Relaxed structures: TiB

In TiB, one Ti atom in 16 was replaced by Mg, Sc or W. All runs used one cell of 32 atoms, in which the atoms and the lattice relaxed.

Mg substituting for Ti in TiB (Pnma), 1 in 16, relaxed in r2SCAN:
32
Lattice="-6.1133 0 4.5543 6.127 0 4.5726 -0.0069 6.1038 -4.5634" pbc="T T T"
B -0.19 5.339 -2.73
B 0.183 3.821 -1.825
Ti 1.957 5.348 -1.713
Ti -1.079 2.288 -0.558
Ti -1.101 5.341 -0.565
B -2.874 3.8 -0.471
B 2.852 2.31 0.419
B -3.269 5.319 0.41
B 2.879 5.339 0.459
Ti 1.074 0.763 0.554
Ti 1.083 3.815 0.559
Ti -1.965 0.763 1.715
Ti -1.966 3.783 1.719
Ti 4.154 3.847 1.728
B -0.183 2.291 1.833
B -0.136 5.319 1.847
B 0.187 0.763 2.738
B 0.19 3.809 2.739
Ti -4.136 2.294 2.837
Ti 1.984 5.335 2.846
Ti 1.964 2.281 2.851
Ti -1.094 2.289 3.998
Ti -1.072 5.342 4.005
B -2.877 0.763 4.087
B -2.867 3.83 4.092
B 3.228 0.763 4.163
B 2.886 2.29 5.022
Ti 1.087 0.763 5.111
Ti 1.09 3.815 5.123
Mg -1.97 0.763 6.294
B -0.129 2.31 6.41
B 0.219 0.763 7.318

Mg substituting for Ti in TiB (Pnma), 1 in 16, relaxed in PBEsol:
32
Lattice="-6.0697 0 4.5241 6.0831 0 4.542 -0.0067 6.076 -4.5331" pbc="T T T"
B -0.19 5.315 -2.715
B 0.182 3.804 -1.809
Ti 1.945 5.324 -1.704
Ti -1.071 2.277 -0.552
Ti -1.091 5.316 -0.559
B -2.853 3.782 -0.471
B 2.828 2.301 0.417
B -3.248 5.294 0.408
Ti 1.065 0.76 0.55
B 2.857 5.314 0.459
Ti 1.073 3.797 0.553
Ti -1.952 0.76 1.706
Ti -1.953 3.77 1.71
Ti 4.124 3.826 1.719
B -0.183 2.28 1.818
B -0.132 5.294 1.831
B 0.186 0.76 2.724
B 0.189 3.791 2.724
Ti -4.105 2.284 2.816
Ti 1.952 2.271 2.829
Ti 1.972 5.311 2.825
B -2.861 0.76 4.05
Ti -1.084 2.279 3.974
Ti -1.065 5.318 3.981
B 3.205 0.76 4.138
B -2.846 3.813 4.062
B 2.864 2.281 4.992
Ti 1.078 0.76 5.075
Ti 1.079 3.798 5.086
Mg -1.958 0.76 6.256
B -0.125 2.301 6.364
B 0.224 0.76 7.273

Sc substituting for Ti in TiB (Pnma), 1 in 16, relaxed in r2SCAN:
32
Lattice="-6.126 0 4.5667 6.1468 0 4.5943 -0.0104 6.117 -4.5805" pbc="T T T"
B -0.191 5.355 -2.745
B 0.183 3.828 -1.835
Ti 1.95 5.35 -1.71
Ti -1.097 5.341 -0.577
Ti -1.08 2.3 -0.548
B -2.884 3.81 -0.474
B 2.869 2.312 0.423
B -3.268 5.334 0.409
B 2.882 5.354 0.467
Ti 1.091 0.765 0.559
Ti 1.092 3.826 0.561
Ti -1.976 0.765 1.723
Ti -1.97 3.804 1.717
Ti 4.166 3.843 1.731
B -0.18 2.291 1.836
B -0.146 5.335 1.857
B 0.186 0.765 2.741
B 0.193 3.818 2.746
Ti -4.146 2.303 2.84
Ti 1.961 2.296 2.871
Ti 1.99 5.343 2.854
Ti -1.086 2.305 4.004
Ti -1.069 5.346 4.032
B -2.886 0.765 4.084
B -2.874 3.836 4.106
B 3.244 0.765 4.168
B 2.892 2.292 5.047
Ti 1.102 3.82 5.141
Ti 1.101 0.765 5.151
Sc -1.982 0.765 6.324
B -0.136 2.311 6.438
B 0.233 0.765 7.347

Sc substituting for Ti in TiB (Pnma), 1 in 16, relaxed in PBEsol:
32
Lattice="-6.0806 0 4.5358 6.1004 0 4.5622 -0.0099 6.0877 -4.549" pbc="T T T"
B -0.19 5.329 -2.728
B 0.182 3.81 -1.82
Ti 1.938 5.324 -1.701
Ti -1.086 5.315 -0.569
Ti -1.071 2.288 -0.543
B -2.862 3.792 -0.473
B 2.846 2.301 0.423
B -3.245 5.309 0.41
B 2.86 5.327 0.467
Ti 1.081 0.761 0.554
Ti 1.082 3.807 0.555
Ti -1.962 0.761 1.714
Ti -1.957 3.788 1.708
Ti 4.134 3.821 1.721
B -0.18 2.281 1.821
B -0.145 5.31 1.839
B 0.185 0.761 2.727
B 0.192 3.8 2.729
Ti -4.114 2.293 2.818
Ti 1.948 2.285 2.848
Ti 1.977 5.317 2.831
Ti -1.077 2.294 3.98
Ti -1.061 5.322 4.006
B -2.865 0.761 4.053
B 3.22 0.761 4.139
B -2.852 3.818 4.076
B 2.87 2.282 5.016
Ti 1.091 0.761 5.112
Ti 1.092 3.803 5.104
Sc -1.969 0.761 6.283
B -0.136 2.299 6.388
B 0.232 0.761 7.297

W substituting for Ti in TiB (Pnma), 1 in 16, relaxed in r2SCAN:
32
Lattice="-6.0864 0 4.5582 6.0755 0 4.5437 0.0054 6.0892 -4.551" pbc="T T T"
B -0.177 5.328 -2.725
B 0.181 3.806 -1.821
Ti 1.975 5.325 -1.725
Ti -1.079 2.287 -0.556
Ti -1.076 5.329 -0.554
B -2.859 3.812 -0.441
B 2.864 5.328 0.444
B 2.854 2.281 0.461
B -3.227 5.33 0.468
Ti 1.083 0.761 0.559
Ti 1.073 3.808 0.562
Ti -1.954 0.761 1.719
Ti -1.964 3.797 1.725
Ti 4.116 3.814 1.718
B -0.182 2.284 1.826
B -0.196 5.333 1.809
B 0.183 0.761 2.737
B 0.176 3.805 2.73
Ti -4.127 2.285 2.835
Ti 1.969 2.287 2.826
Ti 1.954 5.326 2.828
Ti -1.082 2.282 3.997
Ti -1.084 5.324 3.995
B -2.868 0.761 4.099
B 3.232 0.761 4.073
B -2.864 3.799 4.11
B 2.858 2.283 4.995
Ti 1.071 0.761 5.103
Ti 1.068 3.803 5.113
W -1.971 0.761 6.269
B -0.201 2.279 6.36
B 0.169 0.761 7.274

W substituting for Ti in TiB (Pnma), 1 in 16, relaxed in PBEsol:
32
Lattice="-6.0445 0 4.5283 6.0342 0 4.5147 0.0051 6.0622 -4.5215" pbc="T T T"
B -0.177 5.304 -2.711
B 0.182 3.789 -1.806
Ti 1.961 5.301 -1.714
Ti -1.071 2.278 -0.549
Ti -1.067 5.306 -0.55
B -2.839 3.795 -0.441
B 2.843 5.305 0.444
B 2.834 2.271 0.46
B -3.205 5.306 0.467
Ti 1.074 0.758 0.553
Ti 1.065 3.792 0.556
Ti -1.943 0.758 1.71
Ti -1.952 3.781 1.716
Ti 4.087 3.796 1.709
B -0.182 2.273 1.811
B -0.195 5.308 1.797
B 0.182 0.758 2.72
B 0.176 3.788 2.715
Ti -4.097 2.275 2.815
Ti 1.956 2.277 2.807
Ti 1.942 5.302 2.808
B 3.211 0.758 4.042
Ti -1.073 2.272 3.972
Ti -1.076 5.299 3.972
B -2.846 0.758 4.068
B -2.844 3.783 4.081
B 2.838 2.273 4.966
Ti 1.062 0.758 5.068
Ti 1.06 3.786 5.078
W -1.958 0.758 6.23
B -0.2 2.269 6.319
B 0.17 0.758 7.232
